Rh3Ni (I4/mmm)

The starting structure is a calculated one from the Open Quantum Materials Database.

The geometry is from PBEsol (420 eV cutoff) under symmetry constraints. Single-point runs followed with the hybrid HSE06. Values from the machine-learned potential PET-OMat-S and r2SCAN follow a separate relaxation.

Computing times, on virtual CPUs of a shared AMD EPYC server
Method | k-points | One run
PBEsol | 13×13×13 | 84 s on 1 CPU
r2SCAN | 13×13×13 | 57 s on 1 CPU
HSE06 | 12×12×12 | 72 s on 16 CPUs
PET-OMat-S | n/a | under 1 s on 1 CPU
PBEsol+DMFT (w2dynamics) | 10×10×10 | not given
One run is the wall time to compute the 4-atom cell from scratch, at fixed geometry with those k-points, plus any analysis of its bands, orbitals and charges, which differs between methods. DMFT's k-points and times are for primitive cells, which can have fewer atoms, and one run covers its bands and all the iterations of its loop.

The Fermi velocity is from interpolated bands, which at times puts it 10 to 20% too low. HSE06 tends to make a metal's bands too wide and its moments too large, so a GGA is often nearer to measurement. The density of states is a broadened average over interpolated bands, and can be 20% or more from the value at the Fermi level itself. The spins were started parallel, and another order may lie lower.

The crystal is tetragonal (I4/mmm). Its primitive cell in extended XYZ format, in Å:
4
Lattice="-1.8542 1.8542 3.7257 1.8542 -1.8542 3.7257 1.8542 1.8542 -3.7257" pbc="T T T"
Ni 0 0 0
Rh 0 0 3.726
Rh 0 1.854 1.863
Rh 1.854 0 1.863

Formation energy (eV/atom): PBEsol gives 0.029, PET-OMat-S gives 0.018
Spin moment per atom (μB): PBEsol gives 0.17, HSE06 gives 0.53, r2SCAN gives 0.45
Volume per atom (Å³): PBEsol gives 12.81, PET-OMat-S gives 13.32
Bulk modulus (GPa): PBEsol gives 271, PET-OMat-S gives 235
Density of states at E_F (states/eV per atom): PBEsol gives 1.53, HSE06 gives 0.67, r2SCAN gives 1.12
Shear modulus (GPa): PBEsol gives 140, PET-OMat-S gives 121
Debye temperature from elasticity (K): PBEsol gives 486, PET-OMat-S gives 455
Highest phonon at Γ (cm⁻¹): PBEsol gives 251, PET-OMat-S gives 233
Mean Fermi velocity (10⁵ m/s): PBEsol gives 3.1, r2SCAN gives 3.7

It has no band gap in PBEsol, and the states at the Fermi level are mainly Rh d and Ni d. It has none in HSE06 either. Dynamical mean-field theory (PBEsol+DMFT in w2dynamics; U = 8.5 eV and J = 0.93 eV on Ni d; U = 4.5 eV and J = 0.67 eV on Rh d) describes the paramagnet at 600 K. Such results depend on U and J. The paramagnet is a Fermi liquid. It has a mass enhancement of 1.5 and no large unscreened d moment.

At 0 K, PBEsol finds no imaginary vibration at the zone centre. In PBEsol it is unstable against its elements.